Relaxed structures: Ag2InSe2S

Films of Ag2InSe2S with (010) faces were cut to different thicknesses. Each has the bulk's composition, and bare surfaces. Indices refer to the conventional cell of the ordered crystal (Cc). The in-plane lattice was held at the bulk's, and all atoms relaxed.

The (010) surface of Ag2InSe2S (Cc), 6.2 Å film, relaxed in r2SCAN:
12
Lattice="7.1813 0.0081 0 -2.262 6.8875 0 0 0 17.0878" pbc="T T F"
Se 2.322 0.71 6.248
Se 5.014 4.195 6.23
In 2.796 3.121 6.881
Ag 4.976 6.597 7.158
S 1.22 4.382 8.28
Ag 3.566 0.105 8.478
Ag -1.156 3.545 8.609
S 5.941 0.942 8.808
Ag 2.517 3.15 9.93
In -1.926 6.56 10.207
Se 4.781 4.157 10.84
Se 2.554 0.748 10.858

The (010) surface of Ag2InSe2S (Cc), 6.2 Å film, relaxed in PBEsol:
12
Lattice="7.1323 -0.0159 0 -2.2695 6.8133 0 0 0 17.0878" pbc="T T F"
Se 2.307 0.655 6.262
Se 4.988 4.16 6.268
In 2.779 3.063 6.933
Ag 4.936 6.527 7.198
S 1.167 4.33 8.299
Ag 3.519 0.081 8.478
Ag 5.95 3.48 8.61
S 5.867 0.916 8.789
Ag 2.505 3.129 9.89
In -1.922 6.477 10.155
Se 2.556 0.761 10.819
Se 4.738 4.054 10.826

The (010) surface of Ag2InSe2S (Cc), 12.5 Å film, relaxed in r2SCAN:
24
Lattice="7.1813 0.0081 0 -2.262 6.8875 0 0 0 23.3307" pbc="T T F"
Se 2.585 0.886 6.032
Se 4.988 4.456 6.332
In 2.896 3.191 7.027
Ag 0.459 0.049 7.138
Ag 1.318 6.682 8.183
Ag 6.075 3.223 8.32
S 1.248 4.196 8.525
S 5.895 0.747 8.657
Se 2.333 0.661 10.511
Se 4.849 4.069 10.524
Ag 2.356 3.375 10.598
In 4.785 6.686 10.631
Ag 5.947 3.379 12.732
In 1.194 6.682 12.7
Se 5.924 0.665 12.82
Se 1.258 4.065 12.807
S 2.304 0.743 14.674
S 4.839 4.2 14.806
Ag 2.485 3.218 15.011
Ag 4.909 6.686 15.148
Ag 4.05 0.053 16.193
In -0.695 3.187 16.303
Se 1.397 4.452 16.999
Se 6.176 0.89 17.299

The (010) surface of Ag2InSe2S (Cc), 12.5 Å film, relaxed in PBEsol:
24
Lattice="7.1323 -0.0159 0 -2.2695 6.8133 0 0 0 23.3307" pbc="T T F"
Se 2.576 0.894 6.12
Se 4.976 4.449 6.461
Ag 0.483 0.114 7.246
In 2.893 3.18 7.17
Ag 1.238 6.604 8.248
Ag 6.022 3.126 8.376
S 1.178 4.165 8.612
S 5.81 0.697 8.678
Se 2.317 0.639 10.511
Ag 2.353 3.281 10.573
Se 4.824 3.937 10.563
In 4.717 6.548 10.631
In 1.151 6.556 12.7
Se 5.883 0.631 12.82
Ag 5.919 3.273 12.758
Se 1.258 3.945 12.768
S 2.244 0.705 14.653
S 4.744 4.157 14.719
Ag 2.456 3.134 14.954
Ag 4.805 6.596 15.082
Ag 4.049 0.106 16.085
In -0.673 3.188 16.16
Se 1.41 4.457 16.869
Se 6.142 0.886 17.21

The (010) surface of Ag2InSe2S (Cc), 18.7 Å film, relaxed in r2SCAN:
36
Lattice="7.1813 0.0081 0 -2.262 6.8875 0 0 0 29.5736" pbc="T T F"
Se 2.52 0.8 6.054
Se 4.988 4.309 6.172
In 2.876 3.134 6.953
Ag -1.884 6.715 7.07
Ag 1.409 6.771 8.194
Ag -1.062 3.314 8.275
S 1.29 4.25 8.435
S 5.976 0.824 8.618
Se 2.416 0.743 10.53
Ag 2.412 3.454 10.491
Se 4.905 4.151 10.506
In 4.869 6.756 10.575
Ag 5.987 3.468 12.737
Se 1.297 4.134 12.704
In 1.265 6.727 12.718
Se 5.98 0.767 12.757
S 2.404 0.707 14.75
Ag 2.587 3.185 14.767
S 4.864 4.155 14.823
Ag -2.135 6.624 14.806
Ag 3.527 0.021 16.837
Se 1.259 4.206 16.817
Se 6.019 0.695 16.869
In 5.987 3.288 16.856
In 2.409 3.308 18.998
Se 4.876 4.191 19.043
Ag 7.134 0.014 19.082
Se 2.446 0.703 19.067
S 1.255 4.264 20.955
S 6.011 0.81 21.139
Ag 1.398 6.762 21.298
Ag -1.051 3.323 21.38
Ag 2.838 3.275 22.504
In -1.845 6.574 22.62
Se 2.528 0.861 23.402
Se 4.979 4.248 23.519

The (010) surface of Ag2InSe2S (Cc), 18.7 Å film, relaxed in PBEsol:
36
Lattice="7.1323 -0.0159 0 -2.2695 6.8133 0 0 0 29.5736" pbc="T T F"
Se 2.48 0.766 6.194
Se 4.94 4.259 6.298
In 2.842 3.091 7.13
Ag -1.899 6.64 7.213
Ag 1.357 6.706 8.307
Ag -1.083 3.281 8.365
S 1.218 4.227 8.559
S 5.906 0.809 8.689
Ag 2.396 3.378 10.516
Se 2.418 0.738 10.577
Se 4.861 4.055 10.575
In 4.81 6.656 10.629
Se 1.302 4.048 12.72
Se 5.963 0.758 12.82
Ag 5.969 3.398 12.762
In 1.245 6.637 12.767
S 2.383 0.698 14.792
Ag 2.572 3.135 14.766
S 4.814 4.097 14.782
Ag -2.128 6.549 14.808
Ag 3.538 -0.001 16.812
In 5.945 3.222 16.807
Se 1.262 4.172 16.754
Se 6.003 0.633 16.853
In 2.379 3.258 18.945
Se 2.43 0.656 18.999
Se 4.849 4.136 18.997
Ag 4.827 6.777 19.058
S 1.205 4.223 20.884
S 5.919 0.813 21.014
Ag 1.349 6.68 21.209
Ag -1.074 3.307 21.267
Ag 2.802 3.225 22.361
In -1.859 6.505 22.444
Se 2.509 0.86 23.276
Se 4.912 4.165 23.38
